Relaxed structures: InGaAl2N4

In InGaAl2N4, every In atom was replaced by Sc or Y. Each began in the structure of InGaAl2N4, and the atoms and the lattice relaxed within its symmetry.

InGaAl2N4 (Cm), relaxed in PBE (GPAW):
{"group": "Cm", "cell": {"a": 12.056, "b": 3.263, "c": 5.667, "beta": 117.8}, "sites": [["Al", "2a", 0.0046, 0.5, 0.1727], ["Al", "2a", 0.4976, 0.5, 0.6635], ["Ga", "2a", 0.2501, 0, 0.5859], ["In", "2a", 0.2526, 0.5, 0.083], ["N", "2a", 0.1742, 0, 0.825], ["N", "2a", 0.1837, 0.5, 0.3652], ["N", "2a", 0.4429, 0, 0.7791], ["N", "2a", 0.4542, 0.5, 0.2856]]}

InGaAl2N4 (Cm), relaxed in LAK (VASP):
{"group": "Cm", "cell": {"a": 11.996, "b": 3.247, "c": 5.647, "beta": 117.72}, "sites": [["Al", "2a", 0.0054, 0.5, 0.1744], ["Al", "2a", 0.4979, 0.5, 0.6637], ["Ga", "2a", 0.2491, 0, 0.5848], ["In", "2a", 0.2524, 0.5, 0.0823], ["N", "2a", 0.1737, 0, 0.821], ["N", "2a", 0.1842, 0.5, 0.3683], ["N", "2a", 0.4424, 0, 0.7791], ["N", "2a", 0.4549, 0.5, 0.2865]]}

InGaAl2N4 (Cm), relaxed in LDA (SIESTA):
{"group": "Cm", "cell": {"a": 11.837, "b": 3.202, "c": 5.567, "beta": 117.77}, "sites": [["Al", "2a", 0.005, 0.5, 0.1729], ["Al", "2a", 0.4969, 0.5, 0.6629], ["Ga", "2a", 0.2501, 0, 0.5861], ["In", "2a", 0.2527, 0.5, 0.0831], ["N", "2a", 0.1742, 0, 0.8215], ["N", "2a", 0.1851, 0.5, 0.3696], ["N", "2a", 0.4416, 0, 0.7783], ["N", "2a", 0.4544, 0.5, 0.2856]]}

ScGaAl2N4 (Cm), relaxed in PBEsol (VASP):
{"group": "Cm", "cell": {"a": 11.739, "b": 3.221, "c": 5.584, "beta": 118.4}, "sites": [["Al", "2a", 0.003, 0.5, 0.8319], ["Al", "2a", 0.4978, 0.5, 0.3345], ["Ga", "2a", 0.2511, 0, 0.9158], ["N", "2a", 0.1797, 0, 0.527], ["N", "2a", 0.1872, 0.5, 0.0068], ["N", "2a", 0.4457, 0, 0.1098], ["N", "2a", 0.4488, 0.5, 0.6177], ["Sc", "2a", 0.2468, 0.5, 0.4165]]}

ScGaAl2N4 (Cm), relaxed in LDA (SIESTA):
{"group": "Cm", "cell": {"a": 11.664, "b": 3.198, "c": 5.544, "beta": 118.36}, "sites": [["Al", "2a", 0.0029, 0.5, 0.8318], ["Al", "2a", 0.4979, 0.5, 0.3346], ["Ga", "2a", 0.2515, 0, 0.9163], ["N", "2a", 0.1797, 0, 0.5262], ["N", "2a", 0.1869, 0.5, 0.0072], ["N", "2a", 0.4458, 0, 0.1101], ["N", "2a", 0.4484, 0.5, 0.6173], ["Sc", "2a", 0.2469, 0.5, 0.4166]]}

YGaAl2N4 (Cm), relaxed in PBE (GPAW):
{"group": "Cm", "cell": {"a": 12.184, "b": 3.326, "c": 5.736, "beta": 117.53}, "sites": [["Al", "2a", 0.0081, 0.5, 0.183], ["Al", "2a", 0.4968, 0.5, 0.6593], ["Ga", "2a", 0.2491, 0, 0.5855], ["N", "2a", 0.17, 0, 0.8169], ["N", "2a", 0.1852, 0.5, 0.3727], ["N", "2a", 0.4439, 0, 0.7817], ["N", "2a", 0.4571, 0.5, 0.2865], ["Y", "2a", 0.2498, 0.5, 0.0743]]}

YGaAl2N4 (Cm), relaxed in LAK (VASP):
{"group": "Cm", "cell": {"a": 12.147, "b": 3.307, "c": 5.722, "beta": 117.45}, "sites": [["Al", "2a", 0.0086, 0.5, 0.1837], ["Al", "2a", 0.4974, 0.5, 0.6599], ["Ga", "2a", 0.2473, 0, 0.5838], ["N", "2a", 0.1697, 0, 0.8126], ["N", "2a", 0.1852, 0.5, 0.3759], ["N", "2a", 0.4437, 0, 0.7813], ["N", "2a", 0.4583, 0.5, 0.2881], ["Y", "2a", 0.2498, 0.5, 0.0747]]}

YGaAl2N4 (Cm), relaxed in LDA (SIESTA):
{"group": "Cm", "cell": {"a": 11.966, "b": 3.263, "c": 5.642, "beta": 117.57}, "sites": [["Al", "2a", 0.0084, 0.5, 0.183], ["Al", "2a", 0.4958, 0.5, 0.6587], ["Ga", "2a", 0.2493, 0, 0.5859], ["N", "2a", 0.1697, 0, 0.8119], ["N", "2a", 0.1868, 0.5, 0.378], ["N", "2a", 0.4433, 0, 0.7819], ["N", "2a", 0.4573, 0.5, 0.2862], ["Y", "2a", 0.2495, 0.5, 0.0743]]}

YGaAl2N4 (Cm), held on the lattice of InGaAl2N4, relaxed in PBEsol (VASP):
{"group": "Cm", "cell": {"a": 11.9, "b": 3.223, "c": 5.604, "beta": 117.8}, "sites": [["Al", "2a", 0.0086, 0.5, 0.1822], ["Al", "2a", 0.4948, 0.5, 0.6583], ["Ga", "2a", 0.2499, 0, 0.5872], ["N", "2a", 0.1689, 0, 0.8095], ["N", "2a", 0.1875, 0.5, 0.379], ["N", "2a", 0.443, 0, 0.7827], ["N", "2a", 0.4575, 0.5, 0.2861], ["Y", "2a", 0.2497, 0.5, 0.075]]}

YGaAl2N4 (Cm), held on the lattice of InGaAl2N4, relaxed in LDA (SIESTA):
{"group": "Cm", "cell": {"a": 11.837, "b": 3.202, "c": 5.567, "beta": 117.77}, "sites": [["Al", "2a", 0.0086, 0.5, 0.1823], ["Al", "2a", 0.4948, 0.5, 0.6582], ["Ga", "2a", 0.2504, 0, 0.5875], ["N", "2a", 0.1685, 0, 0.8094], ["N", "2a", 0.1871, 0.5, 0.3784], ["N", "2a", 0.4431, 0, 0.7828], ["N", "2a", 0.4576, 0.5, 0.2861], ["Y", "2a", 0.25, 0.5, 0.0752]]}
